Relaxed structures: AlP

The outermost plane of P on both faces of a (110) film of AlP was replaced by N, As or Sb. The film has 8 atoms in its cell. They relaxed, at the in-plane lattice that an earlier step gave it.

A (110) film of AlP, about 8 Å thick, relaxed in PBE:
8
Lattice="5.5077 0 0 0 3.8945 0 0 0 18.8394" pbc="T T F"
P 1.376 0 6.306
Al 2.48 1.947 6.977
Al 0.142 0 8.329
P 4.264 1.947 8.496
P 1.51 0 10.344
Al 2.896 1.947 10.51
Al 5.234 0 11.863
P 4.13 1.947 12.533

A (110) film of AlP, about 8 Å thick, with N for the outermost P, relaxed in PBE:
8
Lattice="5.5077 0 0 0 3.8945 0 0 0 19.2267" pbc="T T F"
N 1.621 0 7.32
Al 2.204 1.947 7.367
Al 0.186 0 8.516
P 4.251 1.947 8.54
P 1.497 0 10.687
Al 2.94 1.947 10.711
Al 4.958 0 11.86
N 4.375 1.947 11.907

A (110) film of AlP, about 8 Å thick, with As for the outermost P, relaxed in PBE:
8
Lattice="5.5077 0 0 0 3.8945 0 0 0 19.2267" pbc="T T F"
As 1.337 0 6.345
Al 2.519 1.947 7.148
Al 0.14 0 8.518
P 4.266 1.947 8.71
P 1.512 0 10.517
Al 2.893 1.947 10.708
Al 5.273 0 12.079
As 4.091 1.947 12.881

A (110) film of AlP, about 8 Å thick, with Sb for the outermost P, relaxed in PBE:
8
Lattice="5.5077 0 0 0 3.8945 0 0 0 19.2267" pbc="T T F"
Sb 1.273 0 6.059
Al 2.599 1.947 7.116
Al 0.124 0 8.5
P 4.265 1.947 8.757
P 1.511 0 10.469
Al 2.878 1.947 10.727
Al 5.353 0 12.111
Sb 4.027 1.947 13.168
